Relaxed structures: Zn2STe

In Zn2STe, every Zn atom was replaced by Mg, Cd or Hg. Each began in the structure of Zn2STe, and the atoms and the lattice relaxed within its symmetry.

Zn2STe (P3m1), relaxed in PBEsol (VASP):
{"group": "P3m1", "cell": {"a": 4.044, "c": 19.868}, "sites": [["S", "1b", "1/3", "2/3", 0.298], ["S", "1b", "1/3", "2/3", 0.9642], ["S", "1c", "2/3", "1/3", 0.4476], ["Te", "1a", 0, 0, 0.1292], ["Te", "1a", 0, 0, 0.6127], ["Te", "1c", "2/3", "1/3", 0.7954], ["Zn", "1a", 0, 0, 0.4805], ["Zn", "1a", 0, 0, 0.997], ["Zn", "1b", "1/3", "2/3", 0.1819], ["Zn", "1b", "1/3", "2/3", 0.8481], ["Zn", "1c", "2/3", "1/3", 0.3305], ["Zn", "1c", "2/3", "1/3", 0.665]]}

Zn2STe (P3m1), relaxed in LDA (SIESTA):
{"group": "P3m1", "cell": {"a": 3.995, "c": 19.58}, "sites": [["S", "1b", "1/3", "2/3", 0.2994], ["S", "1b", "1/3", "2/3", 0.9658], ["S", "1c", "2/3", "1/3", 0.4475], ["Te", "1a", 0, 0, 0.1293], ["Te", "1a", 0, 0, 0.6113], ["Te", "1c", "2/3", "1/3", 0.7955], ["Zn", "1a", 0, 0, 0.4779], ["Zn", "1a", 0, 0, 0.9959], ["Zn", "1b", "1/3", "2/3", 0.1833], ["Zn", "1b", "1/3", "2/3", 0.8497], ["Zn", "1c", "2/3", "1/3", 0.33], ["Zn", "1c", "2/3", "1/3", 0.6644]]}

Mg2STe (P3m1), relaxed in PBEsol (VASP):
{"group": "P3m1", "cell": {"a": 4.256, "c": 21.079}, "sites": [["Mg", "1a", 0, 0, 0.4776], ["Mg", "1a", 0, 0, 0.9971], ["Mg", "1b", "1/3", "2/3", 0.1837], ["Mg", "1b", "1/3", "2/3", 0.8505], ["Mg", "1c", "2/3", "1/3", 0.3307], ["Mg", "1c", "2/3", "1/3", 0.6639], ["S", "1b", "1/3", "2/3", 0.2996], ["S", "1b", "1/3", "2/3", 0.9664], ["S", "1c", "2/3", "1/3", 0.4465], ["Te", "1a", 0, 0, 0.129], ["Te", "1a", 0, 0, 0.6095], ["Te", "1c", "2/3", "1/3", 0.7956]]}

Mg2STe (P3m1), relaxed in LDA (SIESTA):
{"group": "P3m1", "cell": {"a": 4.244, "c": 20.921}, "sites": [["Mg", "1a", 0, 0, 0.4782], ["Mg", "1a", 0, 0, 0.9972], ["Mg", "1b", "1/3", "2/3", 0.183], ["Mg", "1b", "1/3", "2/3", 0.8496], ["Mg", "1c", "2/3", "1/3", 0.3304], ["Mg", "1c", "2/3", "1/3", 0.6638], ["S", "1b", "1/3", "2/3", 0.2996], ["S", "1b", "1/3", "2/3", 0.9662], ["S", "1c", "2/3", "1/3", 0.4469], ["Te", "1a", 0, 0, 0.1292], ["Te", "1a", 0, 0, 0.6102], ["Te", "1c", "2/3", "1/3", 0.7957]]}

Cd2STe (P3m1), relaxed in PBEsol (VASP):
{"group": "P3m1", "cell": {"a": 4.349, "c": 21.458}, "sites": [["Cd", "1a", 0, 0, 0.4804], ["Cd", "1a", 0, 0, 0.9975], ["Cd", "1b", "1/3", "2/3", 0.1814], ["Cd", "1b", "1/3", "2/3", 0.848], ["Cd", "1c", "2/3", "1/3", 0.3302], ["Cd", "1c", "2/3", "1/3", 0.665], ["S", "1b", "1/3", "2/3", 0.2987], ["S", "1b", "1/3", "2/3", 0.9651], ["S", "1c", "2/3", "1/3", 0.4486], ["Te", "1a", 0, 0, 0.1285], ["Te", "1a", 0, 0, 0.6119], ["Te", "1c", "2/3", "1/3", 0.7946]]}

Cd2STe (P3m1), relaxed in LDA (SIESTA):
{"group": "P3m1", "cell": {"a": 4.269, "c": 21.166}, "sites": [["Cd", "1a", 0, 0, 0.479], ["Cd", "1a", 0, 0, 0.9972], ["Cd", "1b", "1/3", "2/3", 0.1826], ["Cd", "1b", "1/3", "2/3", 0.8491], ["Cd", "1c", "2/3", "1/3", 0.3302], ["Cd", "1c", "2/3", "1/3", 0.6649], ["S", "1b", "1/3", "2/3", 0.2994], ["S", "1b", "1/3", "2/3", 0.9657], ["S", "1c", "2/3", "1/3", 0.4483], ["Te", "1a", 0, 0, 0.1284], ["Te", "1a", 0, 0, 0.6107], ["Te", "1c", "2/3", "1/3", 0.7944]]}

Hg2STe (P3m1), relaxed in PBEsol (VASP):
{"group": "P3m1", "cell": {"a": 4.383, "c": 21.584}, "sites": [["Hg", "1a", 0, 0, 0.4819], ["Hg", "1a", 0, 0, 0.9979], ["Hg", "1b", "1/3", "2/3", 0.1806], ["Hg", "1b", "1/3", "2/3", 0.8471], ["Hg", "1c", "2/3", "1/3", 0.3302], ["Hg", "1c", "2/3", "1/3", 0.6657], ["S", "1b", "1/3", "2/3", 0.2978], ["S", "1b", "1/3", "2/3", 0.9641], ["S", "1c", "2/3", "1/3", 0.4491], ["Te", "1a", 0, 0, 0.1283], ["Te", "1a", 0, 0, 0.613], ["Te", "1c", "2/3", "1/3", 0.7943]]}

Hg2STe (P3m1), relaxed in LDA (SIESTA):
{"group": "P3m1", "cell": {"a": 4.315, "c": 20.917}, "sites": [["Hg", "1a", 0, 0, 0.4788], ["Hg", "1a", 0, 0, 0.9966], ["Hg", "1b", "1/3", "2/3", 0.1809], ["Hg", "1b", "1/3", "2/3", 0.8472], ["Hg", "1c", "2/3", "1/3", 0.3292], ["Hg", "1c", "2/3", "1/3", 0.6642], ["S", "1b", "1/3", "2/3", 0.2999], ["S", "1b", "1/3", "2/3", 0.9661], ["S", "1c", "2/3", "1/3", 0.4502], ["Te", "1a", 0, 0, 0.1295], ["Te", "1a", 0, 0, 0.6126], ["Te", "1c", "2/3", "1/3", 0.795]]}
